Relaxed structures: Ge3N4

In Ge3N4, every N atom was replaced by P or As. Each began in the structure of Ge3N4, and the atoms and the lattice relaxed within its symmetry.

Ge3P4 (P63/m), unstable to distortion according to a learned potential, relaxed in r2SCAN (VASP):
{"group": "P6_3/m", "cell": {"a": 10.001, "c": 3.809}, "sites": [["Ge", "6h", 0.1797, 0.3994, 0.75], ["P", "2d", "1/3", "2/3", 0.75], ["P", "6h", 0.0352, 0.3863, 0.25]]}

Ge3P4 (P63/m), unstable to distortion according to a learned potential, relaxed in PBE (CP2K):
{"group": "P6_3/m", "cell": {"a": 10.061, "c": 3.895}, "sites": [["Ge", "6h", 0.1811, 0.3963, 0.75], ["P", "2d", "1/3", "2/3", 0.75], ["P", "6h", 0.0408, 0.3963, 0.25]]}

Ge3As4 (P63/m), unstable to distortion according to a learned potential, relaxed in r2SCAN (VASP):
{"group": "P6_3/m", "cell": {"a": 10.379, "c": 4.045}, "sites": [["As", "2d", "1/3", "2/3", 0.75], ["As", "6h", 0.0462, 0.3995, 0.25], ["Ge", "6h", 0.183, 0.3935, 0.75]]}
